Relaxed structures from a DFT study of B on Ge's site in GeTe (R3m)

They can include metastable forms and reference structures, such as a clean host or a free molecule. Learned potentials proposed many of the starting structures, and made any amorphous part.

A periodic cell (BGe49Te50, charge -1), relaxed in r2SCAN+rVV10:
100
Lattice="10.4285 -6.0209 -7.205 0 12.0418 -7.205 10.4285 6.0209 7.205" pbc="T T T"
B 10.419 5.986 -14.113
Ge 10.428 3.564 -10.833
Ge 8.342 7.165 -10.846
Ge 12.51 7.168 -10.846
Te 10.421 -1.16 -9.376
Te 8.335 2.463 -9.359
Te 12.509 2.464 -9.357
Te 6.251 6.086 -9.365
Te 10.421 6.082 -9.367
Te 14.591 6.09 -9.368
Te 4.158 9.688 -9.37
Te 8.335 9.676 -9.367
Te 12.51 9.678 -9.365
Te 16.684 9.69 -9.371
Ge 8.324 11.981 -7.252
Ge 10.426 1.135 -7.229
Ge 8.339 4.762 -7.24
Ge 12.517 4.766 -7.243
Ge 6.245 8.39 -7.228
Ge 10.429 8.418 -7.218
Ge 14.608 8.389 -7.231
Ge 4.086 11.991 -7.237
Ge 12.523 11.984 -7.249
Ge 16.768 11.997 -7.238
Te 10.42 -3.776 -5.901
Te 8.341 0.027 -5.765
Te 12.499 0.033 -5.769
Te 6.25 3.673 -5.775
Te 10.421 3.672 -5.761
Te 14.601 3.673 -5.774
Te 4.142 7.307 -5.771
Te 8.329 7.302 -5.756
Te 12.513 7.301 -5.756
Te 16.699 7.31 -5.775
Te 6.221 10.91 -5.775
Te 10.417 10.922 -5.765
Te 14.62 10.908 -5.775
Te 1.899 10.984 -5.814
Te 18.945 10.979 -5.821
Ge 10.429 -1.356 -3.689
Ge 8.333 2.319 -3.669
Ge 12.521 2.316 -3.667
Ge 6.241 5.968 -3.665
Ge 14.609 5.969 -3.66
Ge 18.766 5.955 -3.652
Ge 4.118 9.609 -3.668
Ge 8.325 9.604 -3.657
Ge 12.521 9.606 -3.656
Ge 16.727 9.605 -3.661
Ge 6.258 -1.262 -3.635
Ge 14.597 -1.258 -3.64
Ge 4.108 2.317 -3.629
Ge 16.741 2.321 -3.633
Ge 2.085 5.961 -3.65
Ge 10.425 5.965 -3.646
Ge 6.259 13.197 -3.64
Ge 14.596 13.194 -3.64
Ge 10.428 13.328 -3.574
Te 10.418 1.21 -2.215
Te 6.235 1.25 -2.173
Te 14.607 1.25 -2.171
Te 4.156 4.866 -2.172
Te 8.325 4.877 -2.178
Te 12.514 4.876 -2.174
Te 16.685 4.865 -2.17
Te 6.227 8.508 -2.191
Te 10.416 8.513 -2.179
Te 14.607 8.512 -2.187
Te 8.34 12.133 -2.161
Te 12.502 12.129 -2.156
Te 2.05 1.221 -2.133
Te 18.796 1.224 -2.138
Te 10.422 15.803 -2.081
Ge 2.063 3.473 -0.083
Ge 10.422 3.537 -0.084
Ge 18.788 3.473 -0.079
Ge 8.341 7.156 -0.069
Ge 12.513 7.161 -0.068
Ge 6.264 10.793 -0.051
Ge 6.255 3.546 -0.048
Ge 14.597 3.545 -0.044
Ge 4.158 7.154 -0.041
Ge 16.693 7.156 -0.038
Ge 10.427 10.777 -0.047
Ge 14.598 10.79 -0.048
Ge 8.39 14.439 -0.043
Ge 12.465 14.447 -0.034
Te 4.152 2.45 1.419
Te 8.338 2.456 1.418
Te 12.497 2.459 1.419
Te 16.689 2.453 1.426
Te 6.254 6.074 1.422
Te 10.422 6.062 1.398
Te 14.586 6.072 1.429
Te 8.336 9.685 1.424
Te 12.507 9.692 1.426
Te 10.422 13.305 1.44
Ge 8.358 4.755 3.577
Ge 12.497 4.751 3.583
Ge 10.43 8.345 3.573

A periodic cell (BGe24Te25, charge -1), relaxed in r2SCAN+rVV10 with forces of up to 0.11 eV/Å left:
50
Lattice="0 0 -10.8076 10.4285 6.0209 -3.6025 0 -12.0418 -3.6025" pbc="T T T"
Te 8.322 -7.236 -16.504
Ge 2.15 -8.428 -14.43
Ge 8.35 -4.847 -14.445
Te 0.089 -9.858 -13.182
Te 6.28 -6.008 -12.973
Te 6.24 1.205 -12.96
Te 4.19 -9.62 -12.92
Te 2.097 -5.982 -12.941
Te 4.18 -2.401 -12.948
Te 8.344 -2.414 -12.939
B 0.65 0.375 -10.95
Ge 6.424 3.707 -11.02
Ge 0.002 -7.254 -10.854
Ge 2.061 -3.584 -10.927
Ge 8.364 -0.019 -10.851
Ge 4.141 -7.229 -10.827
Ge 6.316 -3.661 -10.811
Ge 10.385 -3.632 -10.788
Ge 4.205 0.057 -10.828
Ge 10.408 3.636 -10.843
Te 1.937 -1.016 -9.582
Te 0.017 -4.835 -9.392
Te 8.369 2.424 -9.367
Te 2.084 -8.432 -9.34
Te 8.357 -4.854 -9.286
Te 4.153 -4.795 -9.35
Te 6.298 -1.211 -9.335
Ge 2.096 -6.014 -7.27
Ge 8.356 -2.445 -7.324
Ge 2.128 1.225 -7.311
Ge 6.268 -6.053 -7.229
Ge 4.146 -2.387 -7.248
Ge 6.237 1.181 -7.23
Ge 10.415 1.281 -7.21
Ge 8.303 4.793 -7.227
Te 4.161 -7.244 -5.755
Te 6.247 -3.59 -5.79
Te 8.345 -0.022 -5.751
Te 0.012 -7.223 -5.74
Te 2.08 -3.608 -5.735
Te 0.008 0.005 -5.748
Te 4.17 0.004 -5.736
Te 6.241 3.602 -5.706
Te 10.405 3.647 -5.683
Ge 6.269 -1.2 -3.666
Ge 4.164 -4.791 -3.65
Ge 2.049 -1.231 -3.586
Ge 4.139 2.389 -3.608
Ge 8.323 2.434 -3.627
Te 2.013 1.163 -2.003

A periodic cell (BGe24Te25, charge +1), relaxed in r2SCAN+rVV10 with forces of up to 0.12 eV/Å left:
50
Lattice="0 0 -10.8076 10.4285 6.0209 -3.6025 0 -12.0418 -3.6025" pbc="T T T"
Te 8.763 -6.965 -16.949
Ge 6.206 -8.444 -14.462
Ge 8.3 -4.819 -14.464
Ge 10.409 -1.197 -14.43
B 0.305 -11.848 -14.011
Te 0.047 -9.752 -13.016
Te 4.168 -9.618 -12.979
Te 2.046 -6.052 -12.981
Te 6.193 -6.038 -12.965
Te 4.113 -2.394 -12.991
Te 8.318 -2.424 -12.955
Te 6.303 1.27 -13.029
Te 10.375 -6.034 -12.943
Ge 8.351 -7.204 -10.961
Ge 4.091 -7.208 -10.881
Ge 2.029 -3.585 -10.929
Ge 6.143 -3.599 -10.929
Ge 4.137 0.031 -10.918
Ge 8.289 -0.022 -10.867
Ge 10.392 3.604 -10.86
Ge 2.081 -10.824 -10.799
Ge 10.33 -3.683 -10.756
Te 8.158 -4.794 -9.461
Te 0.01 -4.809 -9.385
Te 4.104 -4.784 -9.387
Te 6.196 -1.197 -9.377
Te 10.398 -1.237 -9.39
Te 1.993 -1.079 -9.414
Te 8.284 2.387 -9.359
Te 2.054 -8.429 -9.328
Te 6.204 -8.446 -9.35
Ge 4.424 -9.473 -7.467
Ge 2.096 -6.025 -7.265
Ge 6.329 -5.923 -7.342
Ge 8.324 -2.447 -7.33
Ge 10.368 1.124 -7.326
Ge 6.218 1.153 -7.283
Ge 4.148 -2.403 -7.224
Te 10.342 3.468 -5.859
Te 4.238 -7.197 -5.824
Te 6.251 -3.582 -5.784
Te 8.32 -0.048 -5.787
Te 2.042 -3.6 -5.749
Te 4.141 -0.003 -5.728
Te 1.412 -11.207 -5.211
Ge 2.079 -8.448 -3.716
Ge 4.109 -4.828 -3.665
Ge 6.246 -1.173 -3.664
Ge 8.447 2.444 -3.742
Ge 1.962 -1.227 -3.552

A periodic cell (BGe24Te25, charge +1), relaxed in r2SCAN+rVV10 with forces of up to 0.22 eV/Å left:
50
Lattice="0 0 -10.8076 10.4285 6.0209 -3.6025 0 -12.0418 -3.6025" pbc="T T T"
Ge 8.297 -4.906 -14.404
Ge 10.401 -1.158 -14.397
Te 0.087 -9.82 -13.15
Te 4.15 -2.416 -12.959
Te 6.26 1.202 -12.984
Te 4.183 -9.622 -12.886
Te 2.094 -6.014 -12.948
Te 6.228 -6.043 -12.94
Te 10.388 -6.043 -12.899
Te 8.329 -2.43 -12.923
Te 8.346 4.819 -12.886
Ge 2.073 -3.616 -10.995
Ge 6.404 3.699 -11.008
Ge 6.239 -3.631 -10.853
Ge 8.342 -0.025 -10.871
Ge 4.245 0.07 -10.869
Ge 4.121 -7.234 -10.808
Ge 10.291 -3.588 -10.815
Ge 10.33 3.619 -10.802
B 1.077 0.62 -10.68
Te 1.967 -1.039 -9.549
Te 0.013 -4.802 -9.366
Te 8.26 -4.832 -9.377
Te 10.412 -1.216 -9.355
Te 2.063 -8.435 -9.299
Te 4.108 -4.78 -9.343
Te 6.267 -1.203 -9.345
Te 8.31 2.396 -9.337
Ge 8.338 -2.417 -7.395
Ge 8.446 4.874 -7.401
Ge 2.108 -6.013 -7.283
Ge 10.404 1.197 -7.251
Ge 2.196 1.264 -7.3
Ge 6.274 -6.034 -7.209
Ge 4.196 -2.453 -7.193
Ge 6.223 1.163 -7.21
Te 4.168 -7.222 -5.782
Te 6.275 -3.605 -5.765
Te 10.374 3.55 -5.774
Te 2.06 -3.611 -5.716
Te 8.339 -0.071 -5.743
Te 4.157 -0.017 -5.692
Te 6.221 3.589 -5.682
Te 1.828 -10.983 -5.505
Ge 4.399 2.54 -3.855
Ge 2.18 -8.398 -3.665
Ge 4.152 -4.805 -3.67
Ge 6.273 -1.19 -3.678
Ge 2.036 -1.33 -3.609
Ge 8.339 2.429 -3.607

A periodic cell (BGe24Te25, charge +1), relaxed in r2SCAN+rVV10 with forces of up to 0.25 eV/Å left:
50
Lattice="0 0 -10.8076 10.4285 6.0209 -3.6025 0 -12.0418 -3.6025" pbc="T T T"
Ge 8.22 -4.848 -14.458
Ge 10.384 -1.136 -14.459
Ge 8.257 2.393 -14.346
Te 0.023 -9.802 -13.33
Te 2.127 -6.072 -12.92
Te 6.274 -6.05 -12.934
Te 4.181 -2.435 -12.891
Te 8.371 -2.434 -12.919
Te 6.228 1.168 -12.922
Te 8.379 4.761 -12.818
Ge 6.089 -3.505 -10.986
Ge 6.431 3.706 -11.019
Ge 8.294 0.002 -10.874
Ge 4.167 -7.234 -10.836
Ge 2.109 -3.601 -10.801
Ge 10.342 3.603 -10.804
Ge 4.059 -0.046 -10.709
Te 2.12 -8.457 -9.316
Te 0.029 -4.868 -9.309
Te 4.253 -4.84 -9.334
Te 6.251 -1.227 -9.337
Te 8.322 2.358 -9.279
Te 10.419 5.956 -9.278
Te 8.535 -4.857 -9.248
Te 2.083 -1.282 -9.239
Te 4.166 2.359 -9.238
B 10.425 -4.709 -8.097
Ge 4.372 -9.461 -7.496
Ge 0.036 -9.517 -7.394
Ge 2.289 1.249 -7.37
Ge 8.563 4.863 -7.419
Ge 2.074 -6.023 -7.282
Ge 4.022 -2.394 -7.338
Ge 6.298 -5.989 -7.173
Ge 8.193 -2.375 -7.242
Ge 6.214 1.196 -7.215
Ge 10.406 1.184 -7.239
Te 0.052 -7.228 -5.793
Te 4.229 -7.225 -5.762
Te 2.087 -3.652 -5.706
Te 6.272 -3.628 -5.667
Te 4.159 -0.038 -5.708
Te 8.367 -0.046 -5.678
Te 6.275 3.567 -5.656
Ge 2.183 -8.375 -3.705
Ge 4.127 -4.795 -3.668
Ge 1.9 -1.277 -3.688
Ge 6.243 -1.203 -3.634
Te 0.005 -2.502 -2.124
Te 1.897 1.058 -1.957

A periodic cell (BGe24Te25, net moment 1 μB), relaxed in r2SCAN+rVV10 with forces of up to 0.19 eV/Å left:
50
Lattice="0 0 -10.8076 10.4285 6.0209 -3.6025 0 -12.0418 -3.6025" pbc="T T T"
Te 8.303 -7.219 -16.508
Ge 6.367 -8.336 -14.607
B 0.911 -11.489 -14.445
Ge 8.277 -4.876 -14.425
Ge 10.376 -1.178 -14.418
Te 0.08 -9.828 -13.205
Te 6.218 -6.016 -12.953
Te 4.113 -2.39 -12.956
Te 6.224 1.212 -12.969
Te 10.405 1.216 -12.977
Te 4.166 -9.605 -12.902
Te 2.062 -5.989 -12.938
Te 10.368 -6.025 -12.927
Te 8.293 -2.417 -12.936
Ge 2.026 -3.587 -10.957
Ge 2.086 -10.811 -10.884
Ge 8.285 -7.231 -10.875
Ge 8.319 -0.021 -10.853
Ge 4.078 -7.238 -10.81
Ge 6.229 -3.638 -10.841
Ge 10.306 -3.623 -10.805
Ge 4.213 0.078 -10.841
Ge 10.321 3.632 -10.825
Te 1.937 -0.995 -9.605
Te 4.088 -4.78 -9.352
Te 10.39 -1.213 -9.355
Te 8.304 2.416 -9.354
Te 2.024 -8.435 -9.311
Te 6.18 -8.445 -9.287
Te 8.252 -4.834 -9.342
Te 6.243 -1.198 -9.334
Ge 8.311 -2.431 -7.359
Ge 4.233 -9.569 -7.298
Ge 2.059 -6.01 -7.276
Ge 6.237 -6.039 -7.221
Ge 4.138 -2.419 -7.211
Ge 6.172 1.174 -7.211
Ge 10.37 1.232 -7.238
Te 4.131 -7.213 -5.766
Te 6.227 -3.592 -5.777
Te 8.302 -0.049 -5.751
Te 2.026 -3.608 -5.73
Te 4.113 -0.006 -5.706
Te 10.345 3.584 -5.74
Te 1.921 -10.904 -5.596
Ge 6.227 -1.192 -3.67
Ge 2.143 -8.387 -3.635
Ge 4.12 -4.78 -3.65
Ge 1.988 -1.262 -3.604
Ge 8.293 2.446 -3.618

A periodic cell (BGe24Te25, net moment 1 μB), relaxed in r2SCAN+rVV10 with forces of up to 0.14 eV/Å left:
50
Lattice="0 0 -10.8076 10.4285 6.0209 -3.6025 0 -12.0418 -3.6025" pbc="T T T"
Ge 10.41 -1.312 -14.65
Ge 8.374 -4.81 -14.498
Te 8.612 4.851 -13.171
Te 0.023 -9.572 -12.995
Te 4.206 -9.572 -13.001
Te 2.12 -5.955 -12.983
Te 6.3 -5.976 -12.965
Te 8.378 -2.376 -13.031
Te 4.208 -2.346 -12.996
Te 6.271 1.241 -12.974
Ge 4.138 0.024 -11.024
Ge 2.028 -10.805 -10.908
Ge 4.184 -7.238 -10.919
Ge 8.321 -7.161 -10.851
Ge 2.067 -3.683 -10.868
Ge 6.287 -3.614 -10.887
Ge 10.413 -3.591 -10.944
Ge 8.296 0.033 -10.888
Ge 6.242 3.603 -10.885
Ge 10.42 3.553 -10.94
B 0.043 -0.96 -10.803
Te 1.925 -1.125 -9.585
Te 0.032 -11.983 -9.378
Te 2.115 -8.389 -9.402
Te 6.3 -8.374 -9.383
Te 0.047 -4.811 -9.358
Te 4.239 -4.774 -9.353
Te 8.38 -4.71 -9.389
Te 6.231 -1.131 -9.396
Te 8.378 2.461 -9.375
Ge 6.272 -6.023 -7.389
Ge 4.128 -9.643 -7.333
Ge 2.091 -5.986 -7.279
Ge 4.176 -2.449 -7.28
Ge 8.344 -2.41 -7.294
Ge 6.205 1.198 -7.323
Ge 10.417 1.169 -7.296
Te 2.097 -10.746 -5.783
Te 4.26 -7.162 -5.813
Te 2.126 -3.562 -5.754
Te 6.278 -3.563 -5.8
Te 4.179 0.055 -5.777
Te 8.37 0.056 -5.798
Te 0.026 -7.125 -5.747
Ge 2.014 -8.402 -3.655
Ge 4.175 -4.844 -3.721
Ge 6.233 -1.206 -3.716
Ge 8.347 2.331 -3.698
Ge 2.099 -1.13 -3.623
Te 0.037 -2.21 -1.967

A periodic cell (BGe24Te25, charge +1), relaxed in HSE06:
50
Lattice="0 0 -10.8076 10.4285 6.0209 -3.6025 0 -12.0418 -3.6025" pbc="T T T"
Ge 8.32 -4.828 -14.407
Ge 10.404 -1.212 -14.411
Te 0.035 -9.839 -13.139
Te 8.57 4.948 -13.119
Te 2.1 -6.073 -12.978
Te 4.179 -2.402 -12.979
Te 6.292 1.226 -12.975
Te 6.264 -6.015 -12.931
Te 8.334 -2.4 -12.934
Ge 1.978 -3.625 -10.971
Ge 4.215 0.118 -11.021
Ge 4.16 -7.216 -10.852
Ge 6.25 -3.62 -10.859
Ge 10.415 -3.576 -10.88
Ge 2.083 -10.837 -10.807
Ge 8.296 -0.023 -10.838
Ge 6.274 3.618 -10.824
Ge 10.408 3.588 -10.8
B 0.035 0.018 -9.765
Te 1.927 -1.07 -9.542
Te 0.016 -4.84 -9.399
Te 4.156 -4.795 -9.366
Te 8.311 -4.792 -9.398
Te 6.224 -1.167 -9.377
Te 4.229 2.435 -9.398
Te 2.109 -8.422 -9.328
Te 8.353 2.4 -9.331
Ge 6.237 -5.937 -7.377
Ge 8.274 -2.491 -7.366
Ge 10.419 1.197 -7.26
Ge 8.29 4.783 -7.256
Ge 2.094 -6.049 -7.242
Ge 4.156 -2.436 -7.204
Ge 6.264 1.185 -7.245
Te 0.009 -7.228 -5.773
Te 4.21 -7.209 -5.768
Te 6.247 -3.592 -5.794
Te 8.361 -0.033 -5.763
Te 6.263 3.615 -5.762
Te 2.091 -3.635 -5.728
Te 0.011 0.003 -5.749
Te 4.188 0.011 -5.727
Ge 2.208 -8.457 -3.807
Ge 8.412 2.359 -3.774
Ge 2.116 -1.24 -3.675
Ge 4.134 2.385 -3.671
Ge 4.133 -4.851 -3.63
Ge 6.242 -1.187 -3.641
Te 0.01 -2.46 -2.194
Te 2.101 1.208 -2.216

A periodic cell (BGe24Te25, net moment 1 μB), relaxed in HSE06:
50
Lattice="0 0 -10.8076 10.4285 6.0209 -3.6025 0 -12.0418 -3.6025" pbc="T T T"
Ge 8.324 -4.841 -14.428
Ge 10.406 -1.24 -14.428
Te 0.027 -9.854 -13.08
Te 2.095 -6.059 -12.962
Te 4.186 -2.4 -12.974
Te 6.3 1.237 -12.973
Te 8.556 4.936 -13.006
Te 6.264 -6.016 -12.936
Te 8.34 -2.397 -12.94
Ge 4.161 -7.218 -10.852
Ge 2.006 -3.614 -10.924
Ge 10.412 -3.581 -10.866
Ge 4.121 0.056 -10.95
Ge 2.081 -10.839 -10.824
Ge 6.274 -3.635 -10.831
Ge 8.291 -0.02 -10.838
Ge 6.265 3.613 -10.821
Ge 10.401 3.603 -10.824
B 0.009 0.003 -10.007
Te 1.911 -1.072 -9.475
Te 0.013 -4.839 -9.395
Te 4.171 -4.8 -9.351
Te 8.347 -4.802 -9.365
Te 6.23 -1.178 -9.359
Te 4.2 2.419 -9.376
Te 2.112 -8.426 -9.336
Te 8.352 2.407 -9.333
Ge 6.288 -5.983 -7.324
Ge 8.304 -2.48 -7.323
Ge 2.1 -6.044 -7.243
Ge 4.133 -2.419 -7.222
Ge 6.265 1.186 -7.247
Ge 10.421 1.226 -7.23
Ge 8.318 4.798 -7.247
Te 0.015 -7.22 -5.767
Te 4.223 -7.207 -5.768
Te 6.25 -3.594 -5.792
Te 0.009 0.003 -5.752
Te 6.273 3.621 -5.76
Te 2.096 -3.627 -5.736
Te 4.186 0.018 -5.736
Te 8.365 -0.017 -5.748
Ge 2.113 -8.506 -3.743
Ge 2.107 -1.242 -3.663
Ge 4.137 2.385 -3.651
Ge 8.393 2.41 -3.723
Ge 4.132 -4.854 -3.634
Ge 6.247 -1.184 -3.642
Te 0.017 -2.418 -2.162
Te 2.097 1.206 -2.189

A periodic cell (BGe24Te25, charge -1), relaxed in HSE06:
50
Lattice="0 0 -10.8076 10.4285 6.0209 -3.6025 0 -12.0418 -3.6025" pbc="T T T"
B 10.372 -6.05 -17.628
Ge 8.334 -4.827 -14.484
Ge 10.412 -1.31 -14.5
Te 0 -9.864 -13.08
Te 2.093 -6.022 -12.953
Te 6.276 -6.008 -12.957
Te 4.202 -2.4 -12.964
Te 8.351 -2.406 -12.959
Te 6.291 1.231 -12.972
Te 8.502 4.908 -12.988
Ge 4.162 -7.216 -10.868
Ge 2.031 -3.611 -10.883
Ge 4.085 0.019 -10.891
Ge 6.3 3.634 -10.867
Ge 10.418 3.607 -10.88
Ge 6.336 -3.674 -10.792
Ge 10.419 -3.594 -10.841
Ge 8.308 -0.019 -10.844
Te 1.888 -1.087 -9.477
Te 2.114 -8.432 -9.366
Te 0.014 -4.86 -9.411
Te 4.2 2.418 -9.379
Te 8.366 2.413 -9.356
Te 4.197 -4.814 -9.348
Te 8.428 -4.842 -9.282
Te 6.263 -1.202 -9.35
Ge 2.091 -6.042 -7.257
Ge 6.295 -6.007 -7.287
Ge 8.315 -2.458 -7.28
Ge 4.074 -2.377 -7.297
Ge 2.07 1.195 -7.283
Ge 6.267 1.185 -7.264
Ge 10.418 1.293 -7.194
Ge 8.34 4.81 -7.222
Te 0.023 -7.21 -5.759
Te 4.214 -7.213 -5.766
Te 2.094 -3.613 -5.757
Te 6.228 -3.583 -5.81
Te 0.013 0.005 -5.787
Te 4.184 0.022 -5.766
Te 6.277 3.621 -5.764
Te 8.366 0.013 -5.745
Ge 2.066 -8.518 -3.685
Ge 6.248 -1.195 -3.656
Ge 8.376 2.431 -3.686
Ge 4.143 -4.84 -3.639
Ge 2.103 -1.234 -3.641
Ge 4.121 2.376 -3.623
Te 0.024 -2.337 -2.087
Te 2.09 1.198 -2.141

A periodic cell (BGe24Te25, charge +1), relaxed in DD-RSH-CAM:
50
Lattice="0 0 -10.8076 10.4285 6.0209 -3.6025 0 -12.0418 -3.6025" pbc="T T T"
Ge 8.32 -4.83 -14.42
Ge 10.403 -1.205 -14.418
Te 0.036 -9.832 -13.128
Te 8.565 4.946 -13.108
Te 2.098 -6.077 -12.964
Te 4.18 -2.403 -12.967
Te 6.296 1.23 -12.961
Te 6.263 -6.014 -12.92
Te 8.332 -2.403 -12.921
Ge 1.982 -3.623 -10.987
Ge 4.215 0.116 -11.04
Ge 4.161 -7.218 -10.869
Ge 6.251 -3.619 -10.867
Ge 10.417 -3.576 -10.896
Ge 2.083 -10.838 -10.821
Ge 8.294 -0.024 -10.85
Ge 6.267 3.613 -10.83
Ge 10.405 3.589 -10.814
B 0.036 0.02 -9.764
Te 1.933 -1.072 -9.532
Te 0.018 -4.833 -9.384
Te 4.153 -4.794 -9.352
Te 8.317 -4.795 -9.384
Te 6.218 -1.167 -9.362
Te 4.223 2.431 -9.382
Te 2.109 -8.423 -9.315
Te 8.354 2.4 -9.319
Ge 6.241 -5.941 -7.396
Ge 8.278 -2.489 -7.382
Ge 2.094 -6.049 -7.257
Ge 6.263 1.187 -7.263
Ge 10.42 1.197 -7.269
Ge 8.289 4.782 -7.27
Ge 4.161 -2.44 -7.211
Te 0.009 -7.227 -5.761
Te 4.215 -7.208 -5.754
Te 6.253 -3.594 -5.78
Te 6.26 3.613 -5.75
Te 2.088 -3.635 -5.715
Te 0.011 0.003 -5.734
Te 4.188 0.012 -5.714
Te 8.36 -0.036 -5.749
Ge 2.206 -8.456 -3.826
Ge 8.412 2.363 -3.793
Ge 2.117 -1.238 -3.691
Ge 6.242 -1.187 -3.656
Ge 4.132 2.384 -3.678
Ge 4.132 -4.852 -3.642
Te 0.01 -2.453 -2.18
Te 2.094 1.204 -2.203

A periodic cell (BGe24Te25, net moment 1 μB), relaxed in DD-RSH-CAM:
50
Lattice="0 0 -10.8076 10.4285 6.0209 -3.6025 0 -12.0418 -3.6025" pbc="T T T"
Ge 8.324 -4.84 -14.443
Ge 10.405 -1.239 -14.439
Te 0.027 -9.848 -13.073
Te 4.186 -2.401 -12.96
Te 6.302 1.238 -12.959
Te 8.549 4.932 -12.995
Te 2.094 -6.061 -12.948
Te 6.264 -6.015 -12.923
Te 8.338 -2.399 -12.926
Ge 4.125 0.058 -10.968
Ge 4.162 -7.219 -10.868
Ge 2.008 -3.616 -10.938
Ge 10.413 -3.58 -10.882
Ge 8.291 -0.021 -10.851
Ge 6.276 -3.636 -10.84
Ge 6.262 3.611 -10.831
Ge 10.401 3.602 -10.839
B 0.007 0.002 -10.007
Te 1.915 -1.074 -9.469
Te 0.014 -4.837 -9.381
Te 4.199 2.418 -9.358
Te 2.113 -8.428 -9.322
Te 4.17 -4.798 -9.337
Te 8.353 -4.805 -9.349
Te 6.228 -1.178 -9.345
Te 8.353 2.407 -9.32
Ge 2.099 -6.045 -7.257
Ge 6.286 -5.983 -7.342
Ge 8.303 -2.477 -7.337
Ge 6.264 1.188 -7.263
Ge 8.318 4.798 -7.261
Ge 4.133 -2.419 -7.233
Ge 2.081 1.202 -7.237
Ge 10.421 1.229 -7.239
Te 0.015 -7.219 -5.753
Te 4.225 -7.207 -5.753
Te 6.252 -3.594 -5.778
Te 2.094 -3.628 -5.722
Te 0.01 0.003 -5.738
Te 4.186 0.02 -5.722
Te 8.365 -0.018 -5.734
Te 6.272 3.62 -5.747
Ge 2.117 -8.503 -3.761
Ge 2.108 -1.241 -3.679
Ge 6.247 -1.185 -3.656
Ge 4.136 2.385 -3.66
Ge 8.392 2.409 -3.741
Ge 4.132 -4.854 -3.647
Te 2.091 1.203 -2.179
Te 0.018 -2.411 -2.146

A periodic cell (BGe24Te25, charge -1), relaxed in DD-RSH-CAM:
50
Lattice="0 0 -10.8076 10.4285 6.0209 -3.6025 0 -12.0418 -3.6025" pbc="T T T"
B 10.367 -6.052 -17.618
Ge 8.334 -4.827 -14.499
Ge 10.412 -1.308 -14.511
Te 0.001 -9.855 -13.071
Te 4.202 -2.4 -12.95
Te 6.292 1.231 -12.958
Te 8.488 4.9 -12.972
Te 2.093 -6.024 -12.94
Te 6.278 -6.007 -12.943
Te 8.35 -2.406 -12.944
Ge 4.162 -7.217 -10.884
Ge 2.034 -3.615 -10.896
Ge 10.419 -3.593 -10.859
Ge 4.091 0.019 -10.908
Ge 8.308 -0.019 -10.857
Ge 6.298 3.632 -10.879
Ge 10.418 3.607 -10.896
Ge 6.335 -3.674 -10.804
Te 1.895 -1.091 -9.469
Te 2.115 -8.433 -9.352
Te 0.014 -4.86 -9.396
Te 4.2 2.418 -9.362
Te 4.196 -4.813 -9.334
Te 8.432 -4.843 -9.27
Te 6.261 -1.201 -9.336
Te 8.367 2.414 -9.341
Ge 2.09 -6.043 -7.271
Ge 6.292 -6.008 -7.304
Ge 8.313 -2.453 -7.293
Ge 4.074 -2.378 -7.308
Ge 2.07 1.195 -7.299
Ge 6.267 1.185 -7.279
Ge 10.418 1.292 -7.206
Ge 8.34 4.81 -7.237
Te 4.215 -7.213 -5.751
Te 6.228 -3.583 -5.794
Te 0.014 0.005 -5.774
Te 4.184 0.023 -5.752
Te 6.277 3.621 -5.753
Te 0.023 -7.209 -5.745
Te 2.093 -3.614 -5.743
Te 8.366 0.012 -5.731
Ge 2.069 -8.513 -3.702
Ge 4.143 -4.84 -3.651
Ge 2.104 -1.233 -3.659
Ge 6.247 -1.195 -3.67
Ge 8.373 2.429 -3.703
Ge 4.122 2.377 -3.635
Te 0.026 -2.333 -2.074
Te 2.088 1.198 -2.134
